Relaxed structures: Ca2LaTaN4

One point defect at a time was put into Ca2LaTaN4: N vacancy (site 2 of 3); Ca-on-Ta antisite. The perfect cell has 32 atoms. Its lattice was held, and the atoms relaxed.

Ca2LaTaN4 (Pmn21), relaxed in r2SCAN:
{"group": "Pmn2_1", "cell": {"a": 7.707, "b": 6.747, "c": 5.415}, "sites": [["Ca", "4b", 0.2468, 0.166, 0.9954], ["La", "2a", 0, 0.3499, 0.4937], ["N", "2a", 0, 0.393, 0.9597], ["N", "2a", 0, 0.6822, 0.3787], ["N", "4b", 0.2187, 0.8173, 0.9399], ["Ta", "2a", 0, 0.6813, 0.0242]]}

Ca2LaTaN4 (Pmn21), relaxed in PBEsol:
{"group": "Pmn2_1", "cell": {"a": 7.705, "b": 6.75, "c": 5.27}, "sites": [["Ca", "4b", 0.2472, 0.1658, 0.9901], ["La", "2a", 0, 0.3482, 0.4891], ["N", "2a", 0, 0.3924, 0.963], ["N", "2a", 0, 0.6811, 0.3852], ["N", "4b", 0.2201, 0.8183, 0.9441], ["Ta", "2a", 0, 0.6816, 0.0212]]}

A neutral N vacancy (site 2 of 3) in Ca2LaTaN4 (Pmn21), 32-atom cell, spin-polarized, relaxed in r2SCAN:
31
Lattice="0 6.7471 5.415 0 -6.7471 5.415 7.7066 0 5.415" pbc="T T T"
Ca 1.924 1.124 2.717
La 0 -2.349 2.819
N 2.205 -1.207 3.038
Ta 0 -4.59 5.335
Ca 5.813 -1.123 5.429
La 3.856 2.369 5.436
Ca 1.893 -1.113 5.461
Ta 0 2.185 5.455
N 0 -2.619 5.597
N 1.708 -5.524 5.717
N 1.675 1.249 5.715
N 5.999 1.223 5.717
N 0 4.113 5.669
N 3.858 -2.141 6.062
Ta 3.836 -2.155 7.976
Ta 3.87 4.592 7.976
Ca 5.783 1.124 8.132
La 0 -2.464 8.161
Ca 1.927 1.114 8.167
N 3.834 -4.106 8.311
N 3.873 2.641 8.311
N 2.11 -1.276 8.395
N 5.596 5.471 8.395
N 5.502 -1.207 8.453
N 0 2.162 8.812
Ca 1.893 -1.123 10.844
Ca 5.814 -1.113 10.877
La 3.851 2.369 10.851
N 6.031 1.249 11.13
N 3.849 -2.141 11.477
Ca 5.779 1.114 13.582

A neutral N vacancy (site 2 of 3) in Ca2LaTaN4 (Pmn21), 32-atom cell, spin-polarized, relaxed in PBEsol:
31
Lattice="0 6.7498 5.2705 0 -6.7498 5.2705 7.7051 0 5.2705" pbc="T T T"
La 0 -2.332 2.747
Ca 1.921 1.117 2.689
N 2.192 -1.206 2.924
Ta 0 -4.593 5.188
Ca 1.886 -1.116 5.339
Ca 5.807 -1.116 5.319
Ta 0 2.182 5.319
La 3.861 2.362 5.316
N 0 -2.624 5.449
N 1.683 1.245 5.526
N 0 4.119 5.492
N 1.705 -5.524 5.563
N 6 1.226 5.563
N 3.851 -2.148 5.867
Ta 3.833 -2.155 7.78
Ta 3.872 4.595 7.78
La 0 -2.443 7.976
Ca 1.928 1.109 7.962
Ca 5.784 1.117 7.96
N 3.834 -4.114 8.069
N 3.871 2.636 8.069
N 2.099 -1.267 8.155
N 5.513 -1.206 8.194
N 5.606 5.483 8.155
N 0 2.165 8.528
Ca 1.898 -1.116 10.589
Ca 5.819 -1.116 10.609
La 3.844 2.362 10.586
N 6.022 1.245 10.796
N 3.854 -2.148 11.137
Ca 5.777 1.109 13.233

A neutral Ca-on-Ta antisite in Ca2LaTaN4 (Pmn21), 32-atom cell, spin-polarized, relaxed in r2SCAN:
32
Lattice="0 6.7471 5.415 0 -6.7471 5.415 7.7066 0 5.415" pbc="T T T"
La 0 -2.261 2.691
Ca 1.922 1.14 2.709
N 2.208 -1.215 3.012
N 0 2.202 3.13
Ta 0 -4.546 5.238
Ca 1.957 -1.22 5.405
Ca 5.76 -1.065 5.453
Ca 0 2.207 5.459
La 3.824 2.298 5.478
N 1.7 -5.461 5.647
N 0 -2.605 5.59
N 6.007 1.286 5.647
N 0 4.467 5.745
N 1.982 1.059 5.789
N 3.863 -2.213 6.077
Ta 3.846 -2.187 7.996
Ta 3.861 4.56 7.996
Ca 5.784 1.14 8.124
La 0 -2.349 8.182
Ca 2 1.098 8.237
N 3.836 -4.119 8.373
N 5.499 -1.215 8.427
N 3.871 2.628 8.373
N 2.184 -1.258 8.462
N 5.523 5.49 8.462
N 0 2.181 8.713
Ca 5.749 -1.22 10.82
Ca 1.946 -1.065 10.868
La 3.882 2.298 10.893
N 5.724 1.059 11.204
N 3.844 -2.213 11.492
Ca 5.706 1.098 13.652

A neutral Ca-on-Ta antisite in Ca2LaTaN4 (Pmn21), 32-atom cell, spin-polarized, relaxed in PBEsol:
32
Lattice="0 6.7498 5.2705 0 -6.7498 5.2705 7.7051 0 5.2705" pbc="T T T"
La 0 -2.286 2.653
Ca 1.931 1.127 2.714
N 2.173 -1.228 2.918
N 0 2.224 2.946
Ta 0 -4.562 5.175
Ca 1.941 -1.188 5.319
Ca 5.757 -1.068 5.331
Ca 0 2.188 5.315
La 3.851 2.29 5.341
N 0 -2.606 5.45
N 1.702 -5.492 5.522
N 6.003 1.258 5.522
N 0 4.462 5.522
N 1.982 1.078 5.551
N 3.865 -2.207 5.884
Ta 3.86 -2.183 7.799
Ta 3.845 4.566 7.799
La 0 -2.322 8.007
Ca 1.97 1.098 7.986
Ca 5.774 1.127 7.985
N 3.855 -4.125 8.122
N 3.85 2.624 8.122
N 2.189 -1.243 8.207
N 5.533 -1.228 8.189
N 5.516 5.507 8.207
N 0 2.186 8.497
Ca 5.764 -1.188 10.589
Ca 1.948 -1.068 10.601
La 3.855 2.29 10.611
N 5.723 1.078 10.822
N 3.84 -2.207 11.154
Ca 5.735 1.098 13.256
